Ti5Ir6Al (Immm)

Ti5Ir6Al was derived from Ti5Ru6Al (Immm) by replacing Ru by Ir.

We optimised the atoms and lattice with plane-wave r2SCAN, keeping the symmetry. For comparison we relaxed it with the hybrid HSE06, PBEsol and the machine-learned potential MACE-MPA-0.

Computing times, on virtual CPUs of a shared AMD EPYC server
Method | k-points | One run
r2SCAN | 7×7×7 | 1.7 min on 1 CPU
PBEsol | 7×7×7 | 74 s on 1 CPU
r2SCAN+rVV10 | 7×7×7 | 72 s on 1 CPU
HSE06 | 7×7×7 | 62 s on 12 CPUs
HSE12 | 7×7×7 | 74 s on 12 CPUs
MACE-MPA-0 | n/a | under 1 s on 1 CPU
One run is the wall time to compute the 12-atom cell from scratch, at fixed geometry with those k-points, plus any analysis of its bands, orbitals and charges, which differs between methods.

HSE06 tends to make a metal's bands too wide and its moments too large, so a GGA is often nearer to measurement. The density of states is a broadened average over interpolated bands, and can be 20% or more from the value at the Fermi level itself.

data_Ti5Ir6Al
_symmetry_space_group_name_H-M 'Immm'
_symmetry_Int_Tables_number 71
_cell_length_a 4.161
_cell_length_b 6.83
_cell_length_c 12.35
_cell_angle_alpha 90
_cell_angle_beta 90
_cell_angle_gamma 90
loop_
_atom_site_label
_atom_site_fract_x
_atom_site_fract_y
_atom_site_fract_z
Al1 0 0.5 0
Ti1 0 0 0
Ti2 0 0 0.3261
Ti3 0.5 0 0.1542
Ir1 0 0.2292 0.5
Ir2 0 0.2623 0.1672

Property | r2SCAN | HSE06 | PBEsol | MACE-MPA-0
Formation energy (eV/atom) | −1.000 | −1.097 | −0.899 | −0.909
Volume per atom (Å³) | 14.62 | 14.50 | 14.39 | 14.76
Bulk modulus (GPa) | 246 | n/a | 249 | 240
Density of states within 0.4 eV of E_F (states/eV per atom) | 0.57 | 0.37 | 0.64 | n/a
Shear modulus (GPa) | 108 | n/a | 106 | 95
Debye temperature from elasticity (K) | 386 | n/a | 381 | 364
Highest phonon at Γ (cm⁻¹) | n/a | n/a | 353 | 328

It has no band gap in r2SCAN, and the states at the Fermi level are mainly Ti d and Ir d. It has none in HSE06 or HSE12 either.

At 0 K, PBEsol finds no imaginary vibration at the zone centre.